Relaxed structures: InGaAl2O6

In InGaAl2O6, a fraction x of the Al atoms was replaced by Sc. Every composition used one cell of 10 atoms with 2 of these sites, and the atoms and the lattice relaxed.

InGaScAlO6 (R3), relaxed in PBE (VASP):
{"group": "R3", "cell": {"a": 5.221, "c": 13.919}, "sites": [["Al", "3a", 0, 0, 0.8502], ["Ga", "3a", 0, 0, 0.6411], ["In", "3a", 0, 0, 0.1394], ["O", "9b", 0.0021, 0.651, 0.5849], ["O", "9b", 0.0646, 0.3763, 0.4204], ["Sc", "3a", 0, 0, 0.3537]]}

InGaSc2O6 (R3), relaxed in PBE (VASP):
{"group": "R3", "cell": {"a": 5.345, "c": 14.353}, "sites": [["Ga", "3a", 0, 0, 0.3537], ["In", "3a", 0, 0, 0.8596], ["O", "9b", 0.0107, 0.2946, 0.2519], ["O", "9b", 0.0278, 0.68, 0.4139], ["Sc", "3a", 0, 0, 0.1428], ["Sc", "3a", 0, 0, 0.6464]]}
